Computed properties of CaSbSn2 (P2/m)

CaSbSn2 was modelled from CaPbSn2 (P2/m; itself made from CaSn3 by substitution) by replacing Pb by Sb.

We optimised the atoms and lattice with plane-wave PBE in VASP, keeping the symmetry. For comparison we relaxed it with the machine-learned potential PET-MAD-S 1.6.

Computing times, on virtual CPUs of a shared server
Method | k-points | One run
PBE (VASP) | 5×6×3 | 3.6 min on 4 CPUs
PET-MAD-S 1.6 | n/a | under 1 s on 1 CPU
One run is the wall time to compute the 12-atom cell from scratch, at fixed geometry with those k-points, plus any analysis of its bands, orbitals and charges, which differs between methods.

An atom moved by 0.9 Å as the cell relaxed, so its bonds may not be those that it was built with. The cell's proportions changed by 23% as it relaxed. The density of states is a broadened average over interpolated bands, and can be 20% or more from the value at the Fermi level itself. In a related crystal, the density of states within 0.4 eV of E_F still moved on a denser k-mesh.

The crystal is monoclinic (P2/m). Its primitive cell in POSCAR format:
CaSbSn2
1.0
6.6896 0 0.6947
0 4.8793 0
-2.2898 0 10.3293
Ca Sn Sb
3 6 3
Direct
0 0 0
0.2729 0 0.6876
0.7271 0 0.3124
0.4086 0.5 0.1791
0.5914 0.5 0.8209
0.5 0.5 0.5
0.762 0 0.6416
0 0.5 0.5
0.238 0 0.3584
0.0362 0.5 0.8093
0.5 0 0
0.9638 0.5 0.1907

Method | Formation energy (eV/atom) | Volume per atom (Å³) | Bulk modulus (GPa) | Density of states within 0.4 eV of E_F (states/eV per atom)
PBE | −0.397 | 28.74 | n/a | 0.42
PET-MAD-S 1.6 | −0.413 | 28.50 | 39 | n/a

It has no band gap in PBE, and the states at the Fermi level are mainly Sn p and Sb p.

At 0 K, PET-MAD-S 1.6 finds it unstable, with imaginary vibration at the zone centre (down to 29i cm⁻¹).